Relaxed structures: BaSr2Ti2SnO9

Biaxial strain was applied to BaSr2Ti2SnO9 in the (11-20) plane. Positive strain is tensile. The atoms and the rest of the lattice relaxed, so that the only stress is the imposed one.

BaSr2Ti2SnO9 (P3m1), +1% biaxial strain in the (11-20) plane, relaxed in PBE (VASP):
{"group": "Cm", "cell": {"a": 9.947, "b": 5.653, "c": 7.051, "beta": 90.0}, "sites": [["Ba", "2a", 0.0012, 0, 0.0025], ["O", "2a", 0.1639, 0, 0.3408], ["O", "2a", 0.3325, 0.5, 0.6551], ["O", "2a", 0.4951, 0, 0.0065], ["O", "4b", 0.0777, 0.2477, 0.6596], ["O", "4b", 0.2499, 0.2451, 0.0109], ["O", "4b", 0.4137, 0.247, 0.3355], ["Sn", "2a", 0.1683, 0.5, 0.833], ["Sr", "2a", 0.1742, 0.5, 0.3359], ["Sr", "2a", 0.3385, 0, 0.6502], ["Ti", "2a", 0.0051, 0, 0.4955], ["Ti", "2a", 0.3387, 0, 0.1683]]}

BaSr2Ti2SnO9 (P3m1), +2% biaxial strain in the (11-20) plane, relaxed in PBE (VASP):
{"group": "Cm", "cell": {"a": 10.046, "b": 5.624, "c": 7.121, "beta": 90.0}, "sites": [["Ba", "2a", 0.0022, 0, 0.0026], ["O", "2a", 0.1613, 0, 0.3444], ["O", "2a", 0.3294, 0.5, 0.6539], ["O", "2a", 0.4949, 0, 0.0064], ["O", "4b", 0.0742, 0.2485, 0.6616], ["O", "4b", 0.2491, 0.2455, 0.0127], ["O", "4b", 0.4123, 0.2468, 0.3346], ["Sn", "2a", 0.1692, 0.5, 0.8327], ["Sr", "2a", 0.1795, 0.5, 0.3355], ["Sr", "2a", 0.3421, 0, 0.6455], ["Ti", "2a", 0.0078, 0, 0.4956], ["Ti", "2a", 0.3424, 0, 0.1657]]}

BaSr2Ti2SnO9 (P3m1), +3% biaxial strain in the (11-20) plane, relaxed in PBE (VASP):
{"group": "Cm", "cell": {"a": 10.144, "b": 5.597, "c": 7.19, "beta": 90.0}, "sites": [["Ba", "2a", 0.0036, 0, 0.0036], ["O", "2a", 0.1593, 0, 0.3479], ["O", "2a", 0.3262, 0.5, 0.6522], ["O", "2a", 0.4954, 0, 0.0073], ["O", "4b", 0.071, 0.249, 0.6635], ["O", "4b", 0.2488, 0.2458, 0.0135], ["O", "4b", 0.4113, 0.2466, 0.3335], ["Sn", "2a", 0.1699, 0.5, 0.8324], ["Sr", "2a", 0.1837, 0.5, 0.334], ["Sr", "2a", 0.3448, 0, 0.641], ["Ti", "2a", 0.0094, 0, 0.4969], ["Ti", "2a", 0.3455, 0, 0.1636]]}

BaSr2Ti2SnO9 (P3m1), +3% biaxial strain in the (11-20) plane, other dimensions held, relaxed in PBE (VASP):
{"group": "Cm", "cell": {"a": 10.144, "b": 5.686, "c": 7.19, "beta": 90.0}, "sites": [["Ba", "2a", 0.0047, 0, 0.0059], ["O", "2a", 0.1574, 0, 0.349], ["O", "2a", 0.3255, 0.5, 0.6502], ["O", "2a", 0.4956, 0, 0.0065], ["O", "4b", 0.0705, 0.2487, 0.6639], ["O", "4b", 0.2485, 0.2454, 0.0119], ["O", "4b", 0.41, 0.2449, 0.3322], ["Sn", "2a", 0.1704, 0.5, 0.8329], ["Sr", "2a", 0.1859, 0.5, 0.3324], ["Sr", "2a", 0.3455, 0, 0.642], ["Ti", "2a", 0.0101, 0, 0.5006], ["Ti", "2a", 0.3469, 0, 0.1645]]}
